Relaxed structures: Fe3Co2Ni

One point defect at a time was put into Fe3Co2Ni: Fe vacancy (next to 8 Co and 6 Fe); Ni vacancy. The perfect cell has 24 atoms. Its lattice was held, and the atoms relaxed.

A neutral Fe vacancy (next to 8 Co and 6 Fe) in Fe3Co2Ni (P4/mmm), 24-atom cell, spin-polarized, relaxed in PBEsol (Quantum ESPRESSO):
{"group": "I4/mmm", "cell": {"a": 5.675, "c": 16.366}, "sites": [["Co", "16m", 0.2463, 0.2463, 0.0825], ["Fe", "2b", 0, 0, 0.5], ["Fe", "4c", 0, 0.5, 0], ["Fe", "4e", 0, 0, 0.1655], ["Fe", "4e", 0, 0, 0.3376], ["Fe", "8g", 0, 0.5, 0.1646], ["Ni", "8f", 0.25, 0.25, 0.25]]}

A neutral Ni vacancy in Fe3Co2Ni (P4/mmm), 24-atom cell, spin-polarized, relaxed in PBEsol (Quantum ESPRESSO):
{"group": "I4/mmm", "cell": {"a": 5.675, "c": 16.366}, "sites": [["Co", "4e", 0, 0, 0.1618], ["Co", "4e", 0, 0, 0.3315], ["Co", "8g", 0, 0.5, 0.165], ["Fe", "8f", 0.25, 0.25, 0.25], ["Fe", "16m", 0.2398, 0.2398, 0.4194], ["Ni", "2a", 0, 0, 0], ["Ni", "4c", 0, 0.5, 0]]}
